Crystal record: Ta2Nb4O15 (Cm)

Ta2Nb4O15 was modelled from Ta2O5 (Cm) by replacing 66.7% of the Ta by Nb in an ordered pattern.

Method
We optimised the atoms and lattice with plane-wave r2SCAN in VASP, keeping the symmetry. We then ran the hybrid HSE06@PBE (GPAW) on the result. For comparison we relaxed it with PBEsol (VASP).

Computing times, on virtual CPUs of a shared Intel Xeon server
Method | k-points | One run
r2SCAN (VASP) | 4×4×4 | not given
r2SCAN (GPAW) | 4×4×4 | 23 min on 8 CPUs
PBEsol (VASP) | 4×4×4 | not given
LAK (VASP) | 4×4×4 | not given
HSE06@PBE (GPAW) | 2×2×2 | 4.9 min on 6 CPUs
One run is the wall time to compute the 21-atom cell from scratch, at fixed geometry with those k-points, plus any analysis of its bands, orbitals and charges, which differs between methods.

Structure
The crystal is monoclinic, Cm (No. 8), with a = 12.650 Å, b = 7.036 Å, c = 7.157 Å, β = 121.9°. Its sites are O 2a (0.9597, 0, 0.072), 2a (0.8310, 0, 0.321), 4b (0.3634, 0.268, 0.653), 4b (0.1641, 0.295, 0.967), 4b (0.3658, 0.197, 0.032), 2a (0.7124, 0, 0.704), 4b (0.1222, 0.304, 0.287), 2a (0.4738, 0, 0.866), 2a (0.2792, 0, 0.286), 2a (0.1943, 0, 0.658), 2a (0.0623, 0, 0.879); Ta 4b (0.0136, 0.235, 0.978); Nb 2a (0.7882, 0, 0.032), 2a (0.7330, 0, 0.469), 2a (0.3082, 0, 0.573), 2a (0.2497, 0, 0.985).

Stability
At 0 K, the machine-learned potential MACE-MPA-0 finds no imaginary vibration at the zone centre. Its r2SCAN energy of mixing from Ta2O5 and Nb2O5 in the Cm structure is −4 meV/atom.

Properties
Method | Band gap (eV) | Formation energy (eV/atom) | Volume per atom (Å³) | Harmonic-mean hole mass (m_e)
r2SCAN | 3.13 | −2.953 | 12.87 | 2.00
HSE06@PBE | 4.67 | n/a | n/a | n/a
PBEsol | 2.69 | −2.780 | 12.73 | 2.02

In r2SCAN the gap is indirect; the valence edge is mainly O p; the conduction edge is mainly Nb d.